Relaxed structures: FeCo8

In FeCo8, a fraction x of the Fe atoms was replaced by Mo. Every composition used one cell of 18 atoms with 2 of these sites, and the atoms and the lattice relaxed.

FeCo8 (C2/m), spin-polarized, relaxed in PBEsol:
{"group": "C2/m", "cell": {"a": 8.159, "b": 7.384, "c": 3.47, "beta": 115.1}, "sites": [["Co", "4g", 0, 0.3359, 0], ["Co", "4i", 0.1641, 0.5, 0.6641], ["Co", "8j", 0.169, 0.169, 0.6691], ["Fe", "2a", 0, 0, 0]]}

FeCo8 (C2/m), spin-polarized, relaxed in r2SCAN:
{"group": "C2/m", "cell": {"a": 8.262, "b": 7.488, "c": 3.511, "beta": 115.07}, "sites": [["Co", "4g", 0, 0.3369, 0], ["Co", "4i", 0.1631, 0.5, 0.663], ["Co", "8j", 0.1692, 0.1692, 0.6692], ["Fe", "2a", 0, 0, 0]]}
